Trigonal La2PbTiO6 from first principles

The starting structure is that of MgLa2TiO6 (R-3), with Mg replaced by Pb.

VASP relaxed the cell in PBE, with PBE PAW potentials (O, Ti_sv, La, Pb_d), a 520 eV cutoff, Gaussian smearing of 0.02 eV. A copy was also relaxed with the machine-learned potential MACE-MPA-0+D3(BJ).

Computing times, on virtual CPUs of a shared server
Method | k-points | One run
PBE (VASP) | 5×5×5 | 3.3 min on 2 CPUs
MACE-MPA-0+D3(BJ) | n/a | under 1 s on 1 CPU
One run is the wall time to compute the 10-atom cell from scratch, at fixed geometry with those k-points, plus any analysis of its bands, orbitals and charges, which differs between methods.

Spin-orbit coupling is left out of the properties listed below, though the crystal holds Pb.

The crystal is trigonal (R-3). Its primitive cell in fractional coordinates:
a, b, c = 5.907, 5.907, 5.907 Å; α, β, γ = 62.5°, 62.5°, 62.5°
O 0.8173 0.3385 0.097
O 0.097 0.8173 0.3385
O 0.3385 0.097 0.8173
O 0.1827 0.6615 0.903
O 0.6615 0.903 0.1827
O 0.903 0.1827 0.6615
Ti 0 0 0
La 0.773 0.773 0.773
La 0.227 0.227 0.227
Pb 0.5 0.5 0.5

La has 6 O at 2.37 to 2.58 Å; Ti has 6 O at 2.00 Å; Pb has 6 O at 2.53 Å.

Band gap (eV): PBE gives 2.20
Formation energy (eV/atom): PBE gives −2.821, MACE-MPA-0+D3(BJ) gives −3.019
Volume per atom (Å³): PBE gives 15.39, MACE-MPA-0+D3(BJ) gives 14.91
Bulk modulus (GPa): MACE-MPA-0+D3(BJ) gives 107
Harmonic-mean hole mass (m_e): PBE gives 0.88

In PBE the gap is nearly direct; the valence edge is mainly O p. PW91 in the program GPAW has no result, as it didn't converge within the allowed steps. mBJ in the program VASP has no result, as it failed a test of convergence.

At 0 K, MACE-MPA-0+D3(BJ) finds it unstable, with imaginary vibration in a supercell of 80 atoms (down to 32i cm⁻¹).